Relaxed structures: Cu2HgSiTe4

In Cu2HgSiTe4, every Si atom was replaced by Ti or Pb. Each began in the structure of Cu2HgSiTe4, and the atoms and the lattice relaxed within its symmetry.

Cu2HgSiTe4 (I-42m), relaxed in AM05 (SIESTA):
{"group": "I-42m", "cell": {"a": 6.171, "c": 11.836}, "sites": [["Cu", "4d", 0, 0.5, 0.25], ["Hg", "2a", 0, 0, 0], ["Si", "2b", 0, 0, 0.5], ["Te", "8i", 0.2306, 0.2306, 0.3648]]}

Cu2HgTiTe4 (I-42m), relaxed in AM05 (SIESTA):
{"group": "I-42m", "cell": {"a": 6.144, "c": 12.24}, "sites": [["Cu", "4d", 0, 0.5, 0.25], ["Hg", "2a", 0, 0, 0], ["Te", "8i", 0.2346, 0.2346, 0.3642], ["Ti", "2b", 0, 0, 0.5]]}

Cu2HgPbTe4 (I-42m), relaxed in AM05 (SIESTA):
{"group": "I-42m", "cell": {"a": 6.316, "c": 12.57}, "sites": [["Cu", "4d", 0, 0.5, 0.25], ["Hg", "2a", 0, 0, 0], ["Pb", "2b", 0, 0, 0.5], ["Te", "8i", 0.2417, 0.2417, 0.854]]}

Cu2HgTiTe4 (I-42m), held on the lattice of Cu2HgSiTe4, relaxed in r2SCAN (VASP):
{"group": "I-42m", "cell": {"a": 6.152, "c": 11.844}, "sites": [["Cu", "4d", 0, 0.5, 0.25], ["Hg", "2a", 0, 0, 0], ["Te", "8i", 0.2354, 0.2354, 0.3626], ["Ti", "2b", 0, 0, 0.5]]}

Cu2HgTiTe4 (I-42m), held on the lattice of Cu2HgSiTe4, relaxed in AM05 (SIESTA):
{"group": "I-42m", "cell": {"a": 6.172, "c": 11.832}, "sites": [["Cu", "4d", 0, 0.5, 0.25], ["Hg", "2a", 0, 0, 0], ["Te", "8i", 0.2352, 0.2352, 0.3634], ["Ti", "2b", 0, 0, 0.5]]}
